Relaxed structures: ZrRhPdCu

In ZrRhPdCu, every Cu atom was replaced by Co, Ag or Pt. Each began in the structure of ZrRhPdCu, and the atoms and the lattice relaxed within its symmetry.

ZrRhPdCu (Pmmm), relaxed in LDA (GPAW):
{"group": "Pmmm", "cell": {"a": 3.637, "b": 3.869, "c": 4.092}, "sites": [["Cu", "1g", 0, 0.5, 0.5], ["Pd", "1d", 0.5, 0, 0.5], ["Rh", "1f", 0.5, 0.5, 0], ["Zr", "1a", 0, 0, 0]]}

ZrRhPdCu (Pmmm), relaxed in TPSS (VASP):
{"group": "Pmmm", "cell": {"a": 3.685, "b": 3.934, "c": 4.156}, "sites": [["Cu", "1g", 0, 0.5, 0.5], ["Pd", "1d", 0.5, 0, 0.5], ["Rh", "1f", 0.5, 0.5, 0], ["Zr", "1a", 0, 0, 0]]}

ZrRhPdCu (Pmmm), relaxed in OFR2 (VASP):
{"group": "Pmmm", "cell": {"a": 3.669, "b": 3.911, "c": 4.139}, "sites": [["Cu", "1g", 0, 0.5, 0.5], ["Pd", "1d", 0.5, 0, 0.5], ["Rh", "1f", 0.5, 0.5, 0], ["Zr", "1a", 0, 0, 0]]}

ZrRhPdCo (Pmmm), spin-polarized, relaxed in PBEsol (VASP):
{"group": "Pmmm", "cell": {"a": 3.834, "b": 3.84, "c": 3.932}, "sites": [["Co", "1d", 0.5, 0, 0.5], ["Pd", "1g", 0, 0.5, 0.5], ["Rh", "1f", 0.5, 0.5, 0], ["Zr", "1a", 0, 0, 0]]}

ZrRhPdCo (Pmmm), spin-polarized, relaxed in OFR2 (VASP):
{"group": "Pmmm", "cell": {"a": 3.83, "b": 3.881, "c": 3.941}, "sites": [["Co", "1g", 0, 0.5, 0.5], ["Pd", "1d", 0.5, 0, 0.5], ["Rh", "1f", 0.5, 0.5, 0], ["Zr", "1a", 0, 0, 0]]}

ZrRhPdAg (Pmmm), relaxed in PBEsol (VASP):
{"group": "Pmmm", "cell": {"a": 3.72, "b": 4.019, "c": 4.25}, "sites": [["Ag", "1g", 0, 0.5, 0.5], ["Pd", "1d", 0.5, 0, 0.5], ["Rh", "1f", 0.5, 0.5, 0], ["Zr", "1a", 0, 0, 0]]}

ZrRhPdAg (Pmmm), relaxed in OFR2 (VASP):
{"group": "Pmmm", "cell": {"a": 3.719, "b": 4.03, "c": 4.266}, "sites": [["Ag", "1g", 0, 0.5, 0.5], ["Pd", "1d", 0.5, 0, 0.5], ["Rh", "1f", 0.5, 0.5, 0], ["Zr", "1a", 0, 0, 0]]}

ZrRhPdPt (Pmmm), relaxed in PBEsol (VASP):
{"group": "Pmmm", "cell": {"a": 3.912, "b": 3.931, "c": 4.018}, "sites": [["Pd", "1g", 0, 0.5, 0.5], ["Pt", "1d", 0.5, 0, 0.5], ["Rh", "1f", 0.5, 0.5, 0], ["Zr", "1a", 0, 0, 0]]}

ZrRhPdPt (Pmmm), relaxed in LDA (GPAW):
{"group": "Pmmm", "cell": {"a": 3.884, "b": 3.899, "c": 3.99}, "sites": [["Pd", "1g", 0, 0.5, 0.5], ["Pt", "1d", 0.5, 0, 0.5], ["Rh", "1f", 0.5, 0.5, 0], ["Zr", "1a", 0, 0, 0]]}

ZrRhPdPt (Pmmm), relaxed in TPSS (VASP):
{"group": "Pmmm", "cell": {"a": 3.94, "b": 3.964, "c": 4.041}, "sites": [["Pd", "1g", 0, 0.5, 0.5], ["Pt", "1d", 0.5, 0, 0.5], ["Rh", "1f", 0.5, 0.5, 0], ["Zr", "1a", 0, 0, 0]]}

ZrRhPdPt (Pmmm), relaxed in OFR2 (VASP):
{"group": "Pmmm", "cell": {"a": 3.919, "b": 3.943, "c": 4.026}, "sites": [["Pd", "1g", 0, 0.5, 0.5], ["Pt", "1d", 0.5, 0, 0.5], ["Rh", "1f", 0.5, 0.5, 0], ["Zr", "1a", 0, 0, 0]]}

ZrRhPdAg (Pmmm), held on the lattice of ZrRhPdCu, relaxed in r2SCAN (VASP):
{"group": "Pmmm", "cell": {"a": 3.674, "b": 3.934, "c": 4.177}, "sites": [["Ag", "1g", 0, 0.5, 0.5], ["Pd", "1d", 0.5, 0, 0.5], ["Rh", "1f", 0.5, 0.5, 0], ["Zr", "1a", 0, 0, 0]]}

ZrRhPdAg (Pmmm), held on the lattice of ZrRhPdCu, relaxed in PBEsol (VASP):
{"group": "Pmmm", "cell": {"a": 3.663, "b": 3.905, "c": 4.131}, "sites": [["Ag", "1g", 0, 0.5, 0.5], ["Pd", "1d", 0.5, 0, 0.5], ["Rh", "1f", 0.5, 0.5, 0], ["Zr", "1a", 0, 0, 0]]}

ZrRhPdAg (Pmmm), held on the lattice of ZrRhPdCu, relaxed in OFR2 (VASP):
{"group": "Pmmm", "cell": {"a": 3.669, "b": 3.911, "c": 4.139}, "sites": [["Ag", "1g", 0, 0.5, 0.5], ["Pd", "1d", 0.5, 0, 0.5], ["Rh", "1f", 0.5, 0.5, 0], ["Zr", "1a", 0, 0, 0]]}
